Relaxed structures: Sn3GeO8

In Sn3GeO8, one Sn atom in 9 (site 2 of 2) was replaced by In or Sb. All runs used one cell of 36 atoms, in which the atoms and the lattice relaxed.

In substituting for Sn (site 2 of 2) in Sn3GeO8 (C222), 1 in 9, spin-polarized, relaxed in r2SCAN:
36
Lattice="5.5713 0 -5.5902 -2.7843 -4.9448 -5.5889 -2.7843 4.9448 -5.5889" pbc="T T T"
Sn 1.395 -2.476 -12.618
O 1.426 -0.377 -12.643
O -1.444 0.376 -12.639
O 2.782 -2.925 -11.184
O 0.01 -2.032 -11.179
Sn -5.558 -0.006 -11.167
Sn -0.008 -0.006 -11.19
O 0.007 2.02 -11.173
O 2.779 2.913 -11.179
Sn -1.399 -2.477 -9.751
O -1.431 -0.373 -9.723
O -4.123 0.376 -9.718
O 1.426 0.362 -9.722
Sn 1.394 2.469 -9.74
O 1.363 4.568 -9.715
Ge 0.008 -4.927 -8.377
O 0.012 -3.003 -8.381
O 2.787 -1.972 -8.384
O -2.788 -1.899 -8.384
Ge -2.791 0.018 -8.39
Ge 2.787 -0.034 -8.384
O -2.794 1.942 -8.387
O 2.787 1.893 -8.384
O 0.005 3.046 -8.384
O 1.496 -0.371 -7.087
O -1.476 0.381 -7.102
Sn 1.387 -2.463 -7.006
O 4.147 0.362 -7.047
Sn -1.383 2.468 -7.017
O -1.352 4.572 -7.045
O 0.001 -2.083 -5.589
In 0.001 0.009 -5.589
O 0.001 2.102 -5.589
Sn -1.385 -2.463 -4.172
O -1.494 -0.371 -4.091
O 1.477 0.381 -4.077

In substituting for Sn (site 2 of 2) in Sn3GeO8 (C222), 1 in 9, spin-polarized, relaxed in PBEsol:
36
Lattice="5.5908 0 -5.6099 -2.795 -4.9662 -5.6095 -2.795 4.9662 -5.6095" pbc="T T T"
Sn 1.397 -2.488 -12.664
O 1.423 -0.385 -12.696
O -1.451 0.384 -12.682
O 2.792 -2.94 -11.225
O 0.011 -2.034 -11.217
Sn -5.583 -0.004 -11.211
Sn -0.007 -0.004 -11.227
O 0.005 2.026 -11.214
O 2.785 2.932 -11.222
Sn -1.406 -2.489 -9.787
O -1.439 -0.382 -9.762
O -4.139 0.384 -9.757
O 1.429 0.375 -9.759
Sn 1.399 2.479 -9.775
O 1.373 4.581 -9.743
Ge 0.004 -4.947 -8.41
O 0.011 -3.022 -8.409
O 2.796 -1.979 -8.415
O -2.795 -1.901 -8.412
Ge -2.798 0.019 -8.418
Ge 2.796 -0.038 -8.415
O -2.805 1.944 -8.42
O 2.796 1.895 -8.415
O 0.001 3.065 -8.417
O 1.496 -0.384 -7.111
O -1.48 0.392 -7.123
O 4.162 0.375 -7.07
O -1.355 4.584 -7.067
Sn 1.391 -2.472 -7.031
Sn -1.389 2.477 -7.042
O 0 -2.082 -5.61
In 0 0.008 -5.61
O 0 2.098 -5.61
Sn -1.391 -2.472 -4.188
O -1.496 -0.384 -4.108
O 1.48 0.392 -4.096

Sb substituting for Sn (site 2 of 2) in Sn3GeO8 (C222), 1 in 9, relaxed in r2SCAN:
36
Lattice="5.5588 0 -5.5697 -2.7816 -5.0026 -5.572 -2.7816 5.0026 -5.572" pbc="T T T"
Ge -2.764 -0.02 -13.911
Sn 1.388 -2.495 -12.562
O 1.449 -0.397 -12.587
O -1.431 0.39 -12.594
O -0.004 -2.038 -11.139
Sn 0.005 0.001 -11.135
O -0.007 2.041 -11.143
Sn -1.383 -2.495 -9.71
O -1.432 -0.398 -9.673
O -4.135 0.39 -9.693
O 1.443 0.406 -9.682
Sn 1.386 2.508 -9.723
O 1.325 4.605 -9.697
O -0.008 -3.102 -8.358
O -2.791 -1.939 -8.368
O 2.778 -1.882 -8.356
Ge -2.802 -0.02 -8.375
Ge 2.778 0.038 -8.356
O -2.776 1.901 -8.356
O 2.778 1.95 -8.356
O 0.006 3.064 -8.346
Sn 1.397 -2.516 -7.008
O 1.398 -0.391 -6.995
O -1.408 0.39 -6.989
O 4.113 0.406 -7.031
Sn -1.402 2.508 -7.005
O -1.353 4.605 -7.042
O -2.777 -2.961 -5.571
O -0.001 -2.012 -5.571
Sb -0.001 0.002 -5.571
Sn 5.551 0.001 -5.577
O -0.001 2.013 -5.571
O -2.78 2.965 -5.576
O 1.405 0.39 -4.154
Sn -1.4 -2.516 -4.135
O -1.401 -0.391 -4.147

Sb substituting for Sn (site 2 of 2) in Sn3GeO8 (C222), 1 in 9, relaxed in PBEsol:
36
Lattice="5.578 0 -5.5893 -2.7916 -5.0265 -5.5919 -2.7916 5.0265 -5.5919" pbc="T T T"
Ge -2.773 -0.021 -13.96
Sn 1.392 -2.507 -12.605
O 1.452 -0.409 -12.631
O -1.435 0.402 -12.638
O -0.004 -2.042 -11.178
Sn 0.004 0.001 -11.175
O -0.008 2.045 -11.183
Sn 1.391 2.52 -9.758
Sn -1.387 -2.506 -9.744
O -1.435 -0.409 -9.708
O -4.152 0.402 -9.728
O 1.446 0.418 -9.717
O 1.331 4.618 -9.732
O -0.009 -3.122 -8.388
O -2.801 -1.943 -8.398
O 2.787 -1.886 -8.386
Ge -2.813 -0.021 -8.406
Ge 2.787 0.04 -8.386
O -2.786 1.904 -8.386
O 2.787 1.955 -8.386
O 0.006 3.083 -8.376
O 4.128 0.418 -7.054
O -1.36 4.618 -7.066
Sn 1.402 -2.528 -7.033
O 1.402 -0.402 -7.021
O -1.413 0.401 -7.014
Sn -1.408 2.52 -7.029
O -2.787 -2.981 -5.591
O -0.002 -2.018 -5.591
Sb -0.002 0.002 -5.591
Sn 5.57 0.001 -5.597
O -0.002 2.02 -5.591
O -2.791 2.984 -5.596
O -1.406 -0.402 -4.161
O 1.41 0.401 -4.168
Sn -1.405 -2.528 -4.149
